Relaxed structures from a DFT study of La on C's site in SiC (F-43m)

They can include metastable forms and reference structures, such as a clean host or a free molecule. Learned potentials proposed many of the starting structures, and made any amorphous part.

A periodic cell (C71LaSi72, charge +4, atomic moments summing to 0.6 μB), relaxed in r2SCAN:
144
Lattice="-8.7134 -6.535 6.535 -8.7134 -6.535 -6.535 8.7134 -6.535 6.535" pbc="T T T"
Si -6.03 -7.101 -3.848
C -5.43 -5.453 -3.251
C -7.651 -7.648 -3.237
Si -10.87 -8.702 -2.189
Si -6.526 -8.788 -2.098
Si -4.292 -6.565 -2.11
Si -8.709 -6.537 -2.129
C -9.801 -11.981 -1.085
C -5.442 -11.981 -1.086
C -11.954 -9.797 -1.095
C -7.638 -9.828 -1.062
C -3.261 -9.805 -1.087
C -9.797 -7.625 -1.08
C -5.443 -7.635 -1.063
C -3.251 -5.438 -1.074
Si -13.024 -13.07 0.004
Si -8.713 -13.059 0.011
Si -10.87 -10.887 0
Si -6.53 -10.907 0.015
Si -2.204 -10.903 -0.004
Si -8.715 -8.719 0.017
Si -4.351 -8.73 0.013
Si -6.534 -6.547 0.027
Si -2.164 -6.526 0.007
Si -4.363 -4.365 0.007
Si -2.216 -2.219 -0.016
C -9.801 -14.155 1.09
C -5.443 -14.156 1.088
C -11.966 -11.981 1.092
C -7.623 -11.981 1.091
C -3.265 -11.983 1.09
C -9.802 -9.805 1.095
C -5.442 -9.808 1.092
C -1.112 -9.773 1.06
C -7.621 -7.634 1.097
C -3.287 -7.599 1.08
C 1.09 -7.609 1.09
C -5.452 -5.444 1.091
C -1.08 -5.442 1.087
C -3.28 -3.282 1.089
C 1.095 -3.272 1.091
C -1.121 -1.128 1.103
La 1.424 -11.699 1.381
Si -10.869 -13.071 2.186
Si -6.531 -13.057 2.167
Si -2.203 -13.077 2.169
Si -13.007 -10.891 2.182
Si -8.709 -10.897 2.176
Si -4.364 -10.895 2.177
Si -10.883 -8.717 2.176
Si -6.531 -8.722 2.179
Si 2.178 -8.654 2.178
Si -2.244 -8.639 2.193
Si -8.709 -6.544 2.176
Si -4.37 -6.523 2.178
Si 0.001 -6.511 2.183
Si -2.166 -4.355 2.165
Si 2.179 -4.369 2.181
Si -0.002 -2.212 2.172
Si -0.522 -10.418 2.644
C -7.639 -14.133 3.245
C -3.246 -5.454 3.248
C -11.953 -14.168 3.276
C -3.262 -14.158 3.268
C -9.801 -11.977 3.268
C -5.44 -11.981 3.264
C -1.101 -12.008 3.291
C -11.98 -9.799 3.275
C -7.614 -9.819 3.258
C -3.278 -9.797 3.274
C 1.092 -9.799 3.279
C -9.802 -7.629 3.265
C -5.444 -7.622 3.266
C -1.089 -7.607 3.271
C 3.269 -7.622 3.27
C 1.092 -5.443 3.273
C -1.085 -3.271 3.266
C 3.274 -3.281 3.273
Si -6.526 -15.172 4.286
Si -4.352 -13.06 4.345
Si -8.72 -8.754 4.317
Si -6.538 -6.538 4.328
Si -4.287 -4.337 4.292
Si -10.869 -15.262 4.369
Si -8.714 -13.055 4.356
Si -10.883 -10.896 4.356
Si -6.53 -10.899 4.353
Si -2.239 -10.875 4.429
Si 2.18 -10.899 4.421
Si -4.372 -8.703 4.368
Si 4.35 -8.716 4.355
Si -0.017 -8.649 4.42
Si -2.177 -6.522 4.37
Si 2.182 -6.522 4.36
Si -0.002 -4.365 4.359
Si 4.367 -4.372 4.369
C -7.657 -16.307 5.421
C -9.799 -14.151 5.448
C -5.444 -14.138 5.442
C -7.621 -11.977 5.444
C -9.801 -9.806 5.443
C -5.443 -9.806 5.449
C 3.269 -9.801 5.449
C -7.607 -7.655 5.415
C -3.264 -7.626 5.447
C 5.438 -7.63 5.442
C -5.422 -5.471 5.433
C -3.28 -11.993 5.465
C 1.092 -11.985 5.465
C -1.087 -9.798 5.464
C 1.102 -7.607 5.461
Si -6.042 -16.92 5.986
Si -8.941 -6.763 6.311
Si -8.712 -15.201 6.535
Si -4.294 -15.186 6.51
Si -2.162 -13.065 6.544
Si -6.533 -13.047 6.531
Si -8.711 -10.897 6.528
Si -4.367 -10.898 6.543
Si -6.539 -8.744 6.531
Si -2.175 -8.703 6.549
Si 2.182 -8.707 6.545
Si 4.351 -6.538 6.532
Si 0.004 -10.888 6.557
C -5.431 -16.324 7.631
C -3.249 -14.145 7.633
C -5.448 -11.98 7.627
C -1.076 -11.985 7.628
C -3.243 -9.83 7.616
C 1.091 -9.795 7.625
C -5.416 -7.647 7.6
Si -4.36 -13.063 8.708
Si -2.161 -10.909 8.716
Si 2.176 -10.886 8.701
Si -4.278 -8.783 8.728
Si -0.002 -8.71 8.707
Si 4.365 -8.702 8.7
C -3.276 -11.981 9.791
C 1.094 -11.979 9.8
C -1.083 -9.805 9.799
C 3.271 -9.794 9.785
Si -2.215 -13.088 10.855
Si -0.003 -10.9 10.861
C -1.12 -11.97 11.947

A periodic cell (C71LaSi72, charge +4, atomic moments summing to 0.6 μB), relaxed in r2SCAN:
144
Lattice="-8.7134 -6.535 6.535 -8.7134 -6.535 -6.535 8.7134 -6.535 6.535" pbc="T T T"
Si -6.025 -7.047 -3.796
C -7.651 -7.653 -3.249
C -5.417 -5.421 -3.247
Si -10.869 -8.703 -2.19
Si -6.524 -8.792 -2.11
Si -4.282 -6.556 -2.11
C -11.956 -9.798 -1.097
C -7.637 -9.83 -1.068
C -3.261 -9.807 -1.089
C -9.795 -7.624 -1.087
C -5.44 -7.636 -1.072
C -3.243 -5.439 -1.068
Si -8.709 -13.067 0.004
Si -10.869 -10.893 -0.005
Si -6.53 -10.907 0.012
Si -2.203 -10.889 0.009
Si -8.715 -8.72 0.006
Si -4.347 -8.727 0.014
Si -0.003 -8.683 0.009
Si -6.536 -6.545 0.011
Si -2.163 -6.537 0.014
Si -4.37 -4.371 0.001
Si -2.243 -2.253 -0.015
La -16.015 -12.283 0.806
C -11.965 -11.984 1.09
C -7.622 -11.984 1.089
C -3.265 -11.986 1.087
C -9.8 -9.809 1.088
C -5.442 -9.809 1.09
C -1.122 -9.767 1.077
C -7.621 -7.636 1.088
C -3.278 -7.611 1.089
C 1.093 -7.622 1.09
C -5.452 -5.451 1.087
C -1.078 -5.45 1.092
C -3.286 -3.294 1.098
C 1.094 -3.285 1.088
C -1.105 -1.119 1.114
Si -10.867 -13.077 2.182
Si -6.529 -13.06 2.165
Si -2.201 -13.064 2.181
Si -13.023 -10.895 2.178
Si -8.711 -10.905 2.168
Si -4.359 -10.892 2.18
Si -10.887 -8.727 2.165
Si -6.531 -8.722 2.169
Si -2.214 -8.675 2.195
Si 2.174 -8.683 2.185
Si -8.708 -6.542 2.155
Si -4.362 -6.53 2.172
Si 0.003 -6.531 2.187
Si -2.164 -4.368 2.171
Si 2.183 -4.382 2.184
Si 0.004 -2.229 2.178
Si -0.223 -10.665 2.4
C -7.638 -14.137 3.243
C -9.801 -7.629 3.247
C -11.951 -14.168 3.276
C -3.261 -14.161 3.265
C -9.798 -11.982 3.265
C -5.438 -11.985 3.263
C -1.117 -11.994 3.299
C -11.975 -9.804 3.267
C -7.609 -9.824 3.253
C -3.273 -9.8 3.271
C 1.108 -9.773 3.301
C -5.444 -7.628 3.266
C -1.087 -7.622 3.272
C 3.27 -7.622 3.265
C -3.251 -5.457 3.254
C 1.092 -5.45 3.271
C -1.085 -3.277 3.266
C 3.273 -3.291 3.269
Si -6.525 -15.181 4.278
Si -4.346 -13.06 4.346
Si -10.887 -10.906 4.346
Si -8.729 -8.778 4.291
Si 4.342 -8.727 4.344
Si -6.533 -6.532 4.296
Si -4.293 -4.33 4.29
Si -10.869 -15.263 4.37
Si -8.715 -13.063 4.356
Si -0.001 -13.065 4.385
Si -6.528 -10.909 4.352
Si -2.212 -10.877 4.394
Si 2.175 -10.891 4.389
Si -4.361 -8.714 4.358
Si -0.006 -8.674 4.397
Si -2.17 -6.534 4.36
Si 2.182 -6.531 4.361
Si 0 -4.373 4.359
Si 4.362 -4.369 4.37
C -7.653 -16.317 5.417
C -9.796 -14.158 5.449
C -5.442 -14.151 5.44
C -7.619 -11.986 5.441
C 1.095 -11.986 5.449
C -9.8 -9.821 5.443
C -5.441 -9.809 5.442
C -1.088 -9.799 5.449
C 3.27 -9.806 5.449
C -7.621 -7.634 5.434
C -3.266 -7.631 5.441
C 5.434 -7.633 5.439
C -1.087 -5.451 5.446
C -5.432 -5.445 5.436
C 3.272 -5.448 5.449
C -3.274 -11.985 5.456
C 1.1 -7.61 5.457
Si -6.05 -16.884 6.048
Si -9.247 -7.017 6.052
Si -4.28 -15.183 6.519
Si -6.535 -13.062 6.534
Si -2.162 -13.058 6.532
Si -8.709 -10.916 6.53
Si -4.359 -10.903 6.54
Si 0.005 -10.886 6.538
Si -6.53 -8.777 6.535
Si -2.168 -8.712 6.54
Si 2.181 -8.708 6.536
Si -4.293 -6.539 6.536
Si 4.346 -6.535 6.534
C -3.243 -14.137 7.633
C -5.448 -11.985 7.621
C -1.076 -11.981 7.62
C -3.248 -9.822 7.615
C 1.092 -9.797 7.618
C -5.429 -7.642 7.622
C -1.087 -7.624 7.62
C 3.272 -7.623 7.622
C -5.416 -16.317 7.652
Si -4.367 -13.068 8.704
Si -2.16 -10.901 8.704
Si 2.179 -10.884 8.687
Si -4.289 -8.777 8.737
Si 0 -8.712 8.698
Si 4.362 -8.7 8.701
C -3.282 -11.97 9.78
C 1.093 -11.981 9.785
C -1.083 -9.805 9.794
C 3.27 -9.796 9.779
Si -2.242 -13.088 10.817
Si 0.005 -10.894 10.842
C -1.106 -11.955 11.951

A periodic cell (C35LaSi36, charge +5), relaxed in HSE06:
72
Lattice="0 -4.3567 8.7134 8.7134 0 4.3567 -4.3567 8.7134 0" pbc="T T T"
C -1.114 3.288 1.047
La 1.357 0.989 1.155
Si -2.254 4.402 2.183
Si 0.059 6.469 2.179
Si -0.451 2.631 2.583
Si 2.728 -0.577 2.764
C 1.111 3.258 3.249
C 1.059 -1.106 3.289
C -1.089 1.089 3.27
C 3.278 1.103 3.266
C -1.096 5.425 3.268
C 3.258 5.424 3.255
C 1.106 7.619 3.267
Si 4.342 4.338 4.347
Si 2.143 6.473 4.34
Si -0.002 0.011 4.386
Si 4.424 0.004 4.415
Si 2.181 2.188 4.376
Si 6.495 2.188 4.351
Si -0.019 4.377 4.408
Si -2.194 6.466 4.429
C 1.065 1.127 5.426
C 3.262 3.267 5.439
C 5.416 5.453 5.43
C 3.261 -1.091 5.458
C 5.457 1.114 5.466
C -1.104 3.275 5.469
C -3.297 5.421 5.467
C 1.1 5.425 5.455
C 3.264 7.629 5.474
Si -0.014 -2.17 6.501
Si 6.522 0.025 6.535
Si 2.168 0.085 6.471
Si 4.346 2.198 6.534
Si -2.202 4.359 6.527
Si 4.35 6.507 6.543
Si 0.063 6.551 6.503
Si -0.015 2.193 6.553
Si 2.191 4.337 6.551
C 1.045 -1.056 7.582
C 5.468 -1.077 7.618
C -1.102 1.099 7.625
C 3.265 1.097 7.617
C -3.272 3.276 7.646
C 1.08 3.267 7.623
C 5.43 3.272 7.627
C -1.103 5.426 7.635
C 3.263 5.445 7.621
Si 2.635 -1.665 8.176
Si 6.553 -2.167 8.7
Si -0.009 0.034 8.699
Si 4.412 0.053 8.687
Si -2.192 2.147 8.722
Si 2.172 2.185 8.694
Si 0.03 4.354 8.708
Si 4.333 4.354 8.706
Si 6.483 2.214 8.765
C 5.44 -3.251 9.773
C 3.266 -1.105 9.791
C 7.617 -1.08 9.797
C 1.101 1.073 9.778
C 5.454 1.083 9.819
C -1.092 3.268 9.794
C 3.257 3.261 9.794
Si 4.323 2.131 10.846
Si 2.126 4.352 10.82
Si 4.394 -2.179 10.879
Si 2.175 0.011 10.865
Si 6.543 -0.01 10.906
C 7.593 -3.233 11.962
C 5.435 -1.089 11.973
Si 3.885 3.947 12.635

A periodic cell (C35LaSi36, charge +4, net moment 1 μB), relaxed in HSE06:
72
Lattice="0 -4.3567 8.7134 8.7134 0 4.3567 -4.3567 8.7134 0" pbc="T T T"
C -1.131 3.295 1.041
La 1.466 1.317 1.39
Si -2.267 4.413 2.167
Si 0.062 6.471 2.171
Si -0.531 2.673 2.627
Si 2.687 -0.602 2.725
C 1.096 3.257 3.244
C 3.258 5.423 3.25
C 1.037 -1.123 3.305
C -1.103 1.082 3.274
C 3.28 1.075 3.275
C -1.103 5.429 3.26
C 1.105 7.605 3.26
Si 6.502 2.172 4.34
Si 4.339 4.343 4.339
Si 2.164 6.493 4.336
Si -0.016 0.003 4.384
Si 4.419 -0.02 4.403
Si 2.179 2.185 4.384
Si -0.022 4.378 4.407
Si -2.207 6.466 4.43
C 1.06 1.122 5.422
C 3.264 3.264 5.433
C 1.101 5.418 5.436
C 5.406 5.463 5.423
C 3.256 -1.102 5.461
C 5.455 1.1 5.457
C -1.105 3.267 5.461
C -3.298 5.41 5.47
C 3.227 7.592 5.455
Si -0.027 -2.186 6.507
Si 6.528 0.007 6.523
Si 2.162 0.079 6.469
Si -0.021 2.188 6.549
Si 4.35 2.188 6.523
Si -2.206 4.34 6.534
Si 2.184 4.336 6.542
Si 0.07 6.532 6.491
Si 4.328 6.517 6.533
C 1.04 -1.059 7.573
C 5.466 -1.088 7.611
C -1.106 1.089 7.618
C 3.264 1.095 7.607
C -3.274 3.226 7.596
C 1.08 3.26 7.616
C 5.426 3.267 7.619
C -1.084 5.41 7.611
C 3.259 5.435 7.617
Si 2.643 -1.685 8.127
Si 6.545 -2.182 8.699
Si -0.014 0.029 8.693
Si 4.41 0.045 8.676
Si -2.198 2.158 8.706
Si 2.177 2.184 8.691
Si 0.025 4.345 8.707
Si 4.328 4.346 8.709
Si 6.47 2.199 8.77
C 5.443 -3.274 9.775
C 3.274 -1.103 9.764
C 7.61 -1.089 9.795
C 1.102 1.066 9.771
C 5.439 1.072 9.812
C -1.081 3.245 9.781
C 3.256 3.25 9.791
Si 2.152 4.338 10.846
Si 4.407 -2.192 10.873
Si 2.182 0.025 10.862
Si 6.534 -0.014 10.897
Si 4.329 2.147 10.861
C 7.574 -3.254 11.94
C 5.43 -1.094 11.972
Si 4.107 4.131 12.831

A periodic cell (C35LaSi36, charge +3), relaxed in HSE06:
72
Lattice="0 -4.3567 8.7134 8.7134 0 4.3567 -4.3567 8.7134 0" pbc="T T T"
C -1.185 3.328 1.047
Si -0.314 2.239 2.217
Si -2.248 4.382 2.182
Si 0.066 6.448 2.197
Si 2.69 -0.614 2.84
C 1.068 3.181 3.154
C 1.025 -1.152 3.338
C -1.178 1.073 3.321
C 3.33 1.082 3.298
C -1.114 5.411 3.275
C 3.242 5.425 3.253
C 1.106 7.603 3.274
Si 8.39 -0.049 4.306
Si 2.163 2.181 4.333
Si 6.473 2.212 4.342
Si -0.033 4.301 4.332
Si 2.153 6.482 4.342
Si -0.043 0.009 4.372
Si 4.438 -0.005 4.413
Si 4.325 4.365 4.351
Si -2.225 6.428 4.447
C 3.241 -1.096 5.445
C 1.042 1.14 5.394
C 3.247 3.261 5.416
C 1.088 5.384 5.393
C 5.455 1.108 5.476
C -1.123 3.274 5.463
C -3.324 5.404 5.497
C 5.396 5.464 5.453
C 3.173 7.578 5.488
Si 2.136 0.106 6.443
Si -0.05 -2.169 6.522
Si -0.036 2.195 6.537
Si 4.34 2.203 6.525
Si 2.174 4.335 6.524
Si 0.07 6.515 6.471
Si 4.314 6.518 6.546
Si 6.495 -0.006 6.564
Si -2.212 4.356 6.553
C 1.022 -1.021 7.547
C 5.437 -1.095 7.627
C -1.122 1.123 7.633
C 3.254 1.108 7.604
C 1.084 3.248 7.61
C 5.413 3.278 7.629
C -1.045 5.44 7.587
C 3.237 5.433 7.627
C -3.312 3.352 7.735
Si 2.68 -1.574 8.05
Si 6.531 -2.172 8.704
Si -0.037 0.026 8.704
Si 4.42 0.086 8.704
Si 2.174 2.177 8.706
Si 6.483 2.212 8.748
Si 0.069 4.332 8.704
Si 4.314 4.343 8.717
Si -2.212 2.177 8.758
C 3.317 -1.061 9.743
La 1.986 -3.283 9.813
C 5.439 -3.269 9.787
C 7.586 -1.075 9.807
C 1.098 1.056 9.776
C 5.429 1.141 9.848
C 3.241 3.262 9.811
C -1.039 3.223 9.853
Si 2.173 -0.013 10.846
Si 4.431 -2.158 10.881
Si 6.518 0.028 10.902
Si 4.315 2.201 10.921
Si 2.143 4.345 10.867
C 7.524 -3.224 11.94
C 5.416 -1.055 11.977

A periodic cell (C35LaSi36, charge +2, net moment 1 μB), relaxed in HSE06:
72
Lattice="0 -4.3567 8.7134 8.7134 0 4.3567 -4.3567 8.7134 0" pbc="T T T"
C -1.152 3.35 1.026
La 1.188 1.159 1.905
Si 0.11 6.455 2.148
Si -2.268 4.451 2.15
Si 2.787 -0.644 2.691
Si -0.579 2.825 2.671
C 3.272 5.437 3.249
C 1.095 -1.109 3.322
C 3.337 1.044 3.328
C -1.105 1.147 3.306
C 1.104 3.323 3.322
C -1.08 5.452 3.252
C 1.134 7.61 3.259
Si 6.523 2.192 4.331
Si 4.354 4.362 4.333
Si 2.218 6.54 4.347
Si 0.002 0.029 4.408
Si 4.454 -0.02 4.43
Si 2.211 2.193 4.419
Si 0.017 4.419 4.434
Si -2.17 6.492 4.439
C 1.102 1.116 5.44
C 3.295 3.284 5.448
C 5.408 5.502 5.414
C 3.29 7.671 5.44
C 3.293 -1.092 5.471
C 5.487 1.12 5.47
C -1.083 3.273 5.456
C -3.277 5.426 5.468
C 1.138 5.479 5.45
Si -0.02 -2.158 6.5
Si 2.198 0.036 6.507
Si 6.554 0.037 6.542
Si 0.003 2.193 6.54
Si 4.368 2.192 6.542
Si -2.17 4.344 6.528
Si 2.201 4.369 6.538
Si 0.055 6.55 6.527
Si 4.351 6.56 6.529
C 1.06 -1.027 7.528
C -1.026 5.42 7.545
C 5.469 -1.07 7.615
C -1.094 1.092 7.598
C 3.282 1.089 7.61
C -3.254 3.226 7.563
C 1.11 3.267 7.606
C 5.429 3.295 7.621
C 3.276 5.47 7.617
Si 2.264 -2.082 8.422
Si 6.538 -2.165 8.695
Si 0.004 0.021 8.67
Si 4.351 -0.018 8.691
Si -2.179 2.175 8.681
Si 2.201 2.18 8.684
Si 0.025 4.356 8.677
Si 4.343 4.372 8.71
Si 6.467 2.203 8.778
C -1.015 3.202 9.745
C 5.441 -3.272 9.765
C 3.239 -1.15 9.781
C 7.61 -1.074 9.78
C 1.138 1.045 9.759
C 5.413 1.064 9.8
C 3.265 3.265 9.784
Si 2.165 4.356 10.845
Si 4.381 -2.206 10.871
Si 2.197 -0.002 10.872
Si 6.526 0 10.882
Si 4.343 2.159 10.862
C 7.566 -3.232 11.904
C 5.429 -1.091 11.962
Si 4.266 4.298 12.842

A periodic cell (C35LaSi36, charge +1), relaxed in HSE06:
72
Lattice="0 -4.3567 8.7134 8.7134 0 4.3567 -4.3567 8.7134 0" pbc="T T T"
C -1.152 3.35 1.02
La 1.342 1.309 1.825
Si 0.096 6.461 2.149
Si -2.262 4.442 2.151
Si -0.565 2.784 2.647
Si 2.755 -0.628 2.68
C 3.272 5.434 3.245
C -1.093 5.457 3.25
C 1.076 -1.108 3.298
C 3.356 1.042 3.339
C -1.098 1.124 3.279
C 1.097 3.345 3.327
C 1.13 7.599 3.255
Si 6.532 2.181 4.329
Si 4.353 4.36 4.331
Si 2.197 6.515 4.346
Si 0.009 0.033 4.372
Si 4.454 -0.032 4.425
Si 2.206 2.194 4.407
Si -0.011 4.409 4.425
Si -2.183 6.495 4.427
C 1.098 1.122 5.424
C 3.291 3.281 5.445
C 1.113 5.457 5.443
C 5.406 5.495 5.416
C 3.225 7.598 5.44
C 3.284 -1.097 5.467
C 5.489 1.11 5.47
C -1.101 3.264 5.455
C -3.283 5.424 5.466
Si -0.028 -2.166 6.507
Si 2.192 0.045 6.492
Si 6.555 0.009 6.534
Si -0.004 2.189 6.531
Si 4.367 2.187 6.536
Si -2.188 4.336 6.54
Si 2.192 4.364 6.531
Si 0.047 6.537 6.522
Si 4.329 6.553 6.52
C 1.05 -1.004 7.505
C -1.024 5.409 7.537
C 5.457 -1.081 7.614
C -1.101 1.094 7.595
C 3.278 1.091 7.605
C -3.273 3.226 7.577
C 1.103 3.261 7.602
C 5.426 3.289 7.615
C 3.268 5.457 7.617
Si 2.298 -2.028 8.374
Si 6.536 -2.169 8.693
Si -0.002 0.024 8.662
Si 4.349 -0.021 8.686
Si -2.19 2.179 8.678
Si 2.197 2.18 8.681
Si 0.022 4.353 8.677
Si 4.337 4.364 8.707
Si 6.471 2.193 8.761
C -1.021 3.203 9.744
C 5.442 -3.279 9.769
C 3.251 -1.137 9.779
C 7.614 -1.075 9.77
C 1.131 1.049 9.757
C 5.414 1.065 9.789
C 3.263 3.26 9.784
Si 4.391 -2.205 10.875
Si 2.197 0.009 10.875
Si 6.527 -0.002 10.872
Si 4.346 2.167 10.87
Si 2.175 4.351 10.859
C 7.572 -3.248 11.917
C 5.436 -1.091 11.963
Si 4.264 4.299 12.958

A periodic cell (C35LaSi36, net moment 1 μB), relaxed in HSE06:
72
Lattice="0 -4.3567 8.7134 8.7134 0 4.3567 -4.3567 8.7134 0" pbc="T T T"
C -1.139 3.336 1.022
La 1.36 1.342 1.807
Si -2.246 4.424 2.173
Si 0.074 6.478 2.17
Si 2.76 -0.596 2.683
Si -0.586 2.764 2.672
C 3.276 5.428 3.244
C 1.078 -1.107 3.293
C -1.105 1.087 3.283
C 3.353 1.077 3.336
C 1.091 3.347 3.326
C -1.094 5.457 3.263
C 1.144 7.601 3.257
Si 6.536 2.177 4.334
Si 4.361 4.361 4.335
Si 2.2 6.51 4.342
Si 0.009 0.024 4.364
Si 4.435 -0.039 4.404
Si 2.2 2.206 4.401
Si -0.027 4.398 4.415
Si -2.173 6.505 4.413
C 1.096 1.122 5.419
C 3.291 3.284 5.444
C 1.111 5.453 5.436
C 5.417 5.488 5.424
C 3.225 7.587 5.436
C 3.283 -1.095 5.474
C 5.484 1.102 5.466
C -1.105 3.26 5.468
C -3.28 5.426 5.463
Si -0.025 -2.171 6.508
Si 2.192 0.046 6.49
Si 6.553 -0.002 6.528
Si -0.006 2.188 6.533
Si 4.364 2.186 6.534
Si -2.191 4.332 6.541
Si 2.191 4.367 6.529
Si 0.05 6.537 6.514
Si 4.336 6.554 6.52
C 1.052 -1.002 7.503
C -1.014 5.405 7.525
C 5.454 -1.085 7.615
C -1.099 1.092 7.599
C 3.275 1.092 7.606
C -3.278 3.226 7.579
C 1.106 3.261 7.602
C 5.406 3.287 7.619
C 3.267 5.459 7.619
Si 2.311 -2.031 8.36
Si 6.534 -2.169 8.694
Si -0.002 0.019 8.67
Si 4.351 -0.017 8.686
Si -2.189 2.183 8.683
Si 2.193 2.179 8.686
Si 6.486 2.196 8.741
Si 0.019 4.351 8.676
Si 4.335 4.363 8.708
C -1.025 3.213 9.74
C 5.439 -3.279 9.771
C 3.253 -1.129 9.771
C 7.616 -1.079 9.774
C 1.121 1.055 9.765
C 5.416 1.068 9.788
C 3.26 3.26 9.786
Si 4.391 -2.192 10.874
Si 2.19 0.009 10.874
Si 6.529 0.002 10.871
Si 4.348 2.165 10.87
Si 2.176 4.347 10.863
C 7.573 -3.252 11.916
C 5.443 -1.088 11.964
Si 4.272 4.307 12.972

A periodic cell (C35LaSi36, charge -1), relaxed in HSE06:
72
Lattice="0 -4.3567 8.7134 8.7134 0 4.3567 -4.3567 8.7134 0" pbc="T T T"
C -1.145 3.323 1.096
Si -0.071 2.257 2.237
Si 2.161 4.343 2.19
Si -2.202 4.374 2.199
Si 0.016 6.492 2.217
Si 2.645 -0.45 2.724
C 1.04 -1.131 3.342
C -1.121 1.121 3.327
C 3.314 1.158 3.321
C 1.073 3.313 3.306
C -1.098 5.417 3.299
C 3.24 5.413 3.274
C 1.08 7.623 3.279
Si -0.021 0.032 4.375
Si 4.396 0.011 4.402
Si -2.196 2.206 4.387
Si 2.164 2.224 4.358
Si 6.525 2.211 4.374
Si -0.009 4.362 4.394
Si 4.335 4.364 4.362
Si -2.173 6.508 4.409
Si 2.154 6.508 4.361
C 1.084 1.134 5.43
C 3.266 -1.069 5.457
C 5.468 1.112 5.484
C -1.099 3.276 5.467
C 3.261 3.287 5.46
C -3.291 5.436 5.48
C 1.074 5.454 5.465
C 5.415 5.46 5.467
C 3.223 7.6 5.503
Si -0.019 -2.163 6.529
Si 4.381 -2.137 6.535
Si 2.178 0.055 6.502
Si -0.016 2.192 6.538
Si 4.356 2.209 6.546
Si -2.2 4.353 6.514
Si 2.167 4.373 6.544
Si 6.555 0.037 6.569
Si 4.341 6.54 6.556
C 5.47 -1.064 7.629
C 1.031 -1.017 7.562
C -1.095 1.097 7.627
C 3.263 1.124 7.621
C -3.278 3.2 7.58
C 1.069 3.273 7.62
C 5.434 3.288 7.641
C -1.065 5.453 7.586
C 3.251 5.457 7.641
Si 2.577 -1.677 8.304
Si 6.531 -2.154 8.719
Si -0.024 0.009 8.729
Si 4.395 0.056 8.705
Si -2.198 2.133 8.726
Si 2.156 2.185 8.706
Si 0.02 4.363 8.715
Si 4.334 4.363 8.718
La 1.503 -3.753 9.395
C 5.41 -3.249 9.789
C 7.607 -1.071 9.812
C 3.333 -1.009 9.839
C 1.093 1.069 9.804
C 5.442 1.123 9.807
C -1.044 3.208 9.816
C 3.23 3.273 9.764
Si 4.367 -2.151 10.893
Si 6.518 0.019 10.895
Si 4.298 2.158 10.867
Si 2.13 4.345 10.854
C 7.556 -3.212 11.934
C 5.438 -1.069 11.991
Si 3.804 3.889 12.587

A periodic cell (C35LaSi36, charge +1), relaxed in HSE06:
72
Lattice="0 -4.3567 8.7134 8.7134 0 4.3567 -4.3567 8.7134 0" pbc="T T T"
C -1.145 3.336 1.021
La 1.151 1.135 1.893
Si -2.252 4.43 2.17
Si 0.087 6.473 2.167
Si 2.794 -0.611 2.689
Si -0.6 2.802 2.683
C 3.273 5.43 3.244
C 1.099 -1.114 3.315
C -1.113 1.109 3.306
C 3.33 1.08 3.318
C 1.097 3.32 3.31
C -1.081 5.45 3.262
C 1.151 7.612 3.257
Si 6.522 2.188 4.33
Si 4.359 4.361 4.331
Si 2.221 6.535 4.341
Si 0.002 0.017 4.399
Si 4.432 -0.03 4.402
Si 2.203 2.201 4.404
Si 0.002 4.405 4.417
Si -2.156 6.503 4.422
C 1.099 1.116 5.433
C 3.291 3.285 5.441
C 1.132 5.475 5.441
C 5.419 5.49 5.42
C 3.293 7.665 5.431
C 3.293 -1.092 5.48
C 5.479 1.108 5.459
C -1.088 3.272 5.467
C -3.273 5.43 5.46
Si -0.016 -2.161 6.498
Si 2.195 0.034 6.503
Si 6.547 0.025 6.532
Si 0.001 2.192 6.537
Si 4.364 2.189 6.534
Si -2.174 4.343 6.528
Si 2.199 4.371 6.531
Si 0.054 6.547 6.521
Si 4.358 6.558 6.522
C 1.061 -1.027 7.527
C -1.026 5.42 7.54
C 5.465 -1.075 7.612
C -1.095 1.092 7.598
C 3.277 1.091 7.606
C -3.26 3.217 7.554
C 1.111 3.268 7.603
C 5.403 3.293 7.62
C 3.274 5.473 7.612
Si 2.258 -2.094 8.431
Si 6.536 -2.165 8.691
Si 0.001 0.016 8.674
Si 4.354 -0.011 8.686
Si -2.182 2.175 8.682
Si 2.194 2.178 8.685
Si 0.018 4.354 8.674
Si 4.338 4.372 8.708
Si 6.484 2.212 8.751
C -1.022 3.209 9.738
C 5.437 -3.271 9.761
C 3.245 -1.139 9.77
C 7.612 -1.08 9.779
C 1.124 1.053 9.766
C 5.42 1.07 9.789
C 3.261 3.264 9.781
Si 2.163 4.354 10.841
Si 4.376 -2.194 10.864
Si 2.19 -0.007 10.865
Si 6.527 0.003 10.876
Si 4.342 2.152 10.853
C 7.562 -3.233 11.894
C 5.435 -1.089 11.957
Si 4.269 4.301 12.829
